NbWV2O8 (Cmm2)

The starting structure is that of VO2 (P4_2/mnm), with 1/4 of the V replaced by Nb and 1/4 of the V replaced by W in one ordered arrangement.

PBEsol: plane-wave DFT (VASP), gave the structure
SevenNet-0: machine-learned potential, relaxed for itself
LAK: meta-GGA DFT (VASP), at the PBEsol geometry

Computing times, on virtual CPUs of a shared server
Method | k-points | One run
PBEsol (VASP) | 6×6×5 | 3.2 min on 6 CPUs
LAK (VASP) | 6×6×5 | 5.8 min on 6 CPUs
SevenNet-0 | n/a | under 1 s on 1 CPU
One run is the wall time to compute the 12-atom cell from scratch, at fixed geometry with those k-points, plus any analysis of its bands, orbitals and charges, which differs between methods.

The density of states is a broadened average over interpolated bands, and can be 20% or more from the value at the Fermi level itself. PBEsol often misses the gap of magnetic compounds like this one. The spins were started parallel, and another order may lie lower.

Orthorhombic, Cmm2 (No. 35), with a = 6.622 Å, b = 6.689 Å, c = 5.718 Å
O 4d (0.287, 0, 0.002), 4e (0, 0.199, 0.745), 4d (0.294, 0, 0.494), 4e (0, 0.216, 0.249)
V 2a (0, 0, 0.032), 2b (0, 1/2, 0.242)
Nb 2b (0, 1/2, 0.766)
W 2a (0, 0, 0.481)

Property | Method and value
Formation energy (eV/atom) | PBEsol gives −2.438
Spin moment per atom (μB) | PBEsol gives 0.22, LAK gives 0.25
Volume per atom (Å³) | PBEsol gives 10.55, SevenNet-0 gives 11.56
Bulk modulus (GPa) | SevenNet-0 gives 201
Density of states within 0.4 eV of E_F (states/eV per atom) | PBEsol gives 0.43, LAK gives 0.19

It has no band gap in PBEsol.

At 0 K, SevenNet-0 finds no imaginary vibration in a supercell of 48 atoms.